Relaxed structures: LiPt2

In LiPt2, one Li atom in 8 was replaced by Mg or Cd. All runs used one cell of 24 atoms, in which the atoms and the lattice relaxed.

Mg substituting for Li in LiPt2 (Fd-3m), 1 in 8, relaxed in PBE (VASP):
{"group": "P-43m", "cell": {"a": 7.439}, "sites": [["Li", "3c", 0, 0.5, 0.5], ["Li", "4e", 0.2563, 0.2563, 0.2563], ["Mg", "1a", 0, 0, 0], ["Pt", "4e", 0.3747, 0.3747, 0.6253], ["Pt", "12i", 0.1244, 0.1244, 0.6258]]}

Cd substituting for Li in LiPt2 (Fd-3m), 1 in 8, relaxed in PBE (VASP):
{"group": "P-43m", "cell": {"a": 7.449}, "sites": [["Cd", "1a", 0, 0, 0], ["Li", "3c", 0, 0.5, 0.5], ["Li", "4e", 0.2553, 0.2553, 0.2553], ["Pt", "4e", 0.3749, 0.3749, 0.6251], ["Pt", "12i", 0.1252, 0.1252, 0.6243]]}
